Computed properties of AuLi2AsTe4 (P-42m)

This crystal was built from AuCu2AsS4 (P-42m; itself made from Cu3AsS4 by substitution) by replacing Cu by Li, then replacing S by Te.

How was it computed?
VASP relaxed the cell in PBEsol, with PBE PAW potentials (Li_sv, As, Te, Au), a 520 eV cutoff, Gaussian smearing of 0.1 eV. That geometry also served for r2SCAN (VASP). A copy was also relaxed with the machine-learned potential SevenNet-l3i5.

Computing times, on virtual CPUs of a shared server
Method | k-points | One run
PBEsol (VASP) | 6×6×6 | 3 min on 1 CPU
r2SCAN (VASP) | 6×6×6 | 4.6 min on 2 CPUs
HSE06 (VASP) | 4×4×3 | 3.3 min on 8 CPUs
SevenNet-l3i5 | n/a | under 1 s on 1 CPU
One run is the wall time to compute the 8-atom cell from scratch, at fixed geometry with those k-points, plus any analysis of its bands, orbitals and charges, which differs between methods.

The density of states is a broadened average over interpolated bands, and can be 20% or more from the value at the Fermi level itself.

Where are the atoms?
The crystal is tetragonal (P-42m). Its primitive cell in JSON:
{"lattice_angstrom": [[0.0, 6.1795, 0.0], [-6.1795, 0.0, 0.0], [0.0, 0.0, 6.1827]], "species": ["Te", "Te", "Te", "Te", "Li", "Li", "As", "Au"], "fractional": [[0.7518, 0.7518, 0.2478], [0.7518, 0.2482, 0.7522], [0.2482, 0.7518, 0.7522], [0.2482, 0.2482, 0.2478], [0.5, 0.0, 0.5], [0.0, 0.5, 0.5], [0.0, 0.0, 0.0], [0.5, 0.5, 0.0]]}

What is known of its stability?
At 0 K, PBEsol finds no imaginary vibration at the zone centre, though SevenNet-l3i5 finds a vibration that is very soft or unstable.

What does the calculation predict?
Property | PBEsol | SevenNet-l3i5 | r2SCAN
Formation energy (eV/atom) | −0.220 | −0.343 | n/a
Volume per atom (Å³) | 29.51 | 29.87 | n/a
Density of states at E_F (states/eV per atom) | 0.38 | n/a | 0.28
Highest phonon at Γ (cm⁻¹) | 362 | 338 | n/a

It has no band gap in PBEsol, and the states at the Fermi level are mainly Te p.